Relaxed structures: Gd5Se2O10Br3

In Gd5Se2O10Br3, one Se atom in 4 was replaced by Nb, In or Sb. All runs used one cell of 40 atoms, in which the atoms and the lattice relaxed.

Gd5Se2O10Br3 (C2/m), spin-polarized, relaxed in PBEsol:
{"group": "C2/m", "cell": {"a": 12.291, "b": 5.469, "c": 10.014, "beta": 92.19}, "sites": [["Br", "2d", 0, 0.5, 0.5], ["Br", "4i", 0.175, 0, 0.3624], ["Gd", "2a", 0, 0, 0], ["Gd", "4i", 0.1082, 0.5, 0.2312], ["Gd", "4i", 0.2075, 0.5, 0.8975], ["O", "4i", 0.214, 0, 0.7256], ["O", "8j", 0.0475, 0.2383, 0.8004], ["O", "8j", 0.1472, 0.2537, 0.0587], ["Se", "4i", 0.0795, 0, 0.6903]]}

Gd5Se2O10Br3 (started in C2/m), spin-polarized, relaxed in r2SCAN:
{"group": "P-1", "cell": {"a": 5.506, "b": 6.805, "c": 10.131, "alpha": 88.56, "beta": 90.0, "gamma": 66.14}, "sites": [["Br", "1f", 0.5, 0, 0.5], ["Br", "2i", 0.1784, 0.6431, 0.3619], ["Gd", "1a", 0, 0, 0], ["Gd", "2i", 0.2909, 0.4181, 0.1014], ["Gd", "2i", 0.3931, 0.2139, 0.7698], ["O", "2i", 0.1072, 0.2923, 0.9422], ["O", "2i", 0.1892, 0.0943, 0.2001], ["O", "2i", 0.2144, 0.5715, 0.7404], ["O", "2i", 0.2836, 0.9057, 0.7999], ["O", "2i", 0.3994, 0.7077, 0.0578], ["Se", "2i", 0.0844, 0.8314, 0.696]]}

Nb substituting for Se in Gd5Se2O10Br3 (C2/m), 1 in 4, spin-polarized, relaxed in PBEsol:
40
Lattice="6.1309 2.7358 -0.0543 -6.1328 8.2112 0.0506 -0.524 -5.477 10.1144" pbc="T T T"
O 1.768 1.402 0.566
O 1.802 4.091 0.616
O -4.416 6.815 0.623
O 1.731 6.852 0.615
Gd 3.522 5.505 1.026
Gd -2.605 8.196 1.007
O -0.648 1.315 2.01
O 5.416 1.44 1.957
O -0.627 4.144 2.045
O -0.724 6.798 2.068
Gd 1.265 2.731 2.296
Gd -4.933 5.481 2.35
O -2.756 5.332 2.666
O 3.404 2.836 2.827
Se -1.074 0.02 3.125
Se -1.134 5.447 3.09
Br 2.124 -0.032 3.552
Br 1.912 5.49 3.701
Br 0.007 -2.317 5.246
Br 0.054 2.33 5.246
Br -2.373 0.016 6.473
Br -2.485 5.458 6.462
Nb 0.486 -0.002 6.854
O 2.262 0.032 6.931
Se 0.567 5.464 6.981
O -3.919 2.697 7.327
Gd 4.374 0.001 7.786
Gd -1.755 2.726 7.847
O -5.984 4.025 8.143
O 0.129 4.179 8.091
O 0.094 -1.38 8.213
O 0.084 1.369 8.211
Gd 1.993 -2.71 9.064
Gd 1.952 2.709 9.076
O -2.407 -1.399 9.53
O 3.786 -1.334 9.483
O -2.377 1.368 9.534
O -2.329 4.09 9.53
Gd 5.565 -2.73 10.048
Gd -0.529 -0.012 10.008

Nb substituting for Se in Gd5Se2O10Br3 (C2/m), 1 in 4, spin-polarized, relaxed in r2SCAN:
40
Lattice="6.1986 2.7509 -0.0613 -6.2018 8.2594 0.0574 -0.5398 -5.5087 10.21" pbc="T T T"
O 1.774 1.409 0.567
O 1.807 4.119 0.616
O -4.478 6.855 0.631
O 1.739 6.891 0.62
Gd 3.546 5.537 1.03
Gd -2.644 8.241 1.017
O -0.635 1.31 2.044
O 5.501 1.457 1.986
O -0.619 4.183 2.076
O -0.706 6.827 2.096
Gd 1.276 2.75 2.312
Gd -4.978 5.512 2.378
O -2.756 5.383 2.569
O 3.46 2.845 2.699
Se -1.117 0.02 3.112
Se -1.17 5.483 3.08
Br 2.227 -0.037 3.601
Br 2.02 5.53 3.742
Br -0.007 -2.359 5.294
Br 0.064 2.377 5.296
Br -2.428 0.034 6.528
Br -2.565 5.464 6.534
Nb 0.5 0.001 6.909
O 2.273 0.038 7.039
Se 0.575 5.49 7.095
O -4.005 2.698 7.522
Gd 4.405 0.003 7.865
Gd -1.792 2.738 7.939
O -6.08 4.035 8.226
O 0.092 4.212 8.171
O 0.07 -1.378 8.292
O 0.062 1.371 8.293
Gd 1.996 -2.724 9.153
Gd 1.955 2.722 9.162
O -2.453 -1.407 9.625
O 3.814 -1.343 9.575
O -2.414 1.373 9.641
O -2.364 4.112 9.639
Gd 5.612 -2.748 10.138
Gd -0.553 -0.01 10.099

In substituting for Se in Gd5Se2O10Br3 (C2/m), 1 in 4, spin-polarized, relaxed in r2SCAN:
40
Lattice="6.1898 2.7458 -0.0191 -6.2029 8.2659 -0.0292 -0.4394 -5.5439 10.4053" pbc="T T T"
O -4.518 6.804 0.547
O 1.787 1.371 0.585
O 1.777 6.835 0.618
O 1.785 4.093 0.656
Gd -2.671 8.176 0.926
Gd 3.562 5.494 1.093
O -0.593 1.26 2.045
O 5.438 1.408 2.033
O -0.706 6.784 2.018
O -0.663 4.125 2.177
Gd 1.269 2.728 2.314
Gd -4.992 5.488 2.28
O -2.784 5.425 2.545
O 3.442 2.929 2.736
Se -1.134 -0.009 3.101
Se -1.201 5.495 3.069
Br 2.253 0.005 3.645
Br 1.964 5.555 3.784
Br 0.1 -2.243 5.391
Br -0.104 2.205 5.367
Br -2.594 -0.149 6.559
Br -2.547 5.667 6.69
In 0.584 -0.004 6.948
Se 0.695 5.461 7.199
O -3.855 2.722 7.444
O 2.52 0.55 7.476
Gd -1.691 2.686 8.099
Gd 4.596 -0.03 8.16
O -5.919 3.98 8.338
O 0.253 4.165 8.261
O 0.287 -1.443 8.475
O 0.081 1.372 8.5
Gd 2.054 2.534 9.293
Gd 2.097 -2.76 9.381
O -2.389 1.302 9.725
O 3.926 -1.401 9.835
O -2.247 4.045 9.766
O -2.252 -1.456 9.887
Gd -0.433 -0.047 10.233
Gd -0.477 5.434 10.329

Sb substituting for Se in Gd5Se2O10Br3 (C2/m), 1 in 4, spin-polarized, relaxed in PBEsol:
40
Lattice="6.1506 2.744 -0.0371 -6.1402 8.2097 0.0305 -0.5014 -5.483 10.0796" pbc="T T T"
O 1.748 1.367 0.602
O 1.789 4.08 0.627
O -4.408 6.776 0.582
O 1.824 6.836 0.583
Gd 3.577 5.466 1.018
Gd -2.629 8.147 1.015
O -0.683 1.291 2.034
O 5.473 1.418 1.965
O -0.632 6.772 1.98
O -0.672 4.145 2.064
Gd 1.238 2.725 2.309
Gd -4.901 5.452 2.312
O -2.73 5.544 2.718
O 3.399 2.705 2.763
Se -1.105 -0.036 3.108
Se -1.094 5.495 3.087
Br 2.005 -0.023 3.649
Br 2.046 5.501 3.637
Br -0.179 -2.673 5.065
Br 0.032 2.671 5.151
Br -2.282 0.062 6.31
Br -2.594 5.534 6.464
Sb 0.556 0.069 6.777
Se 0.575 5.444 6.945
O -3.923 2.591 7.217
O 2.349 0.41 7.361
Gd 4.447 -0.006 7.778
Gd -1.781 2.74 7.815
O 0.21 -1.366 8.119
O -5.93 4 8.11
O 0.114 4.177 8.063
O 0.036 1.396 8.169
Gd 2.049 2.618 8.982
Gd 2.027 -2.727 9.069
O -2.257 -1.402 9.531
O 3.849 -1.365 9.473
O -2.374 1.346 9.478
O -2.334 4.056 9.514
Gd -0.489 -0.004 9.995
Gd -0.516 5.442 10.065

Sb substituting for Se in Gd5Se2O10Br3 (C2/m), 1 in 4, spin-polarized, relaxed in r2SCAN:
40
Lattice="6.2167 2.7632 -0.0278 -6.2066 8.268 0.0367 -0.497 -5.5074 10.1913" pbc="T T T"
O 1.758 1.379 0.602
O 1.797 4.11 0.636
O -4.474 6.826 0.584
O 1.828 6.884 0.597
Gd 3.6 5.507 1.035
Gd -2.671 8.204 1.029
O 5.535 1.444 2.005
O -0.624 6.809 2.03
O -0.672 1.292 2.056
O -0.66 4.188 2.099
Gd 1.256 2.741 2.331
Gd -4.958 5.493 2.338
O -2.74 5.571 2.604
O 3.454 2.755 2.696
Se -1.142 -0.026 3.098
Se -1.143 5.529 3.082
Br 2.104 -0.027 3.664
Br 2.135 5.559 3.7
Br -0.14 -2.673 5.138
Br 0.076 2.668 5.217
Br -2.312 0.077 6.409
Br -2.647 5.57 6.551
Sb 0.57 0.084 6.914
Se 0.611 5.501 7.085
O -3.978 2.619 7.425
O 2.359 0.382 7.49
Gd 4.489 0.007 7.881
Gd -1.793 2.775 7.927
O 0.203 -1.353 8.22
O -6.001 4.036 8.206
O 0.103 4.235 8.161
O 0.043 1.417 8.269
Gd 2.081 2.661 9.111
Gd 2.058 -2.73 9.181
O -2.279 -1.399 9.645
O 3.896 -1.36 9.592
O -2.383 1.369 9.608
O -2.347 4.101 9.639
Gd -0.492 0.009 10.123
Gd -0.52 5.497 10.192
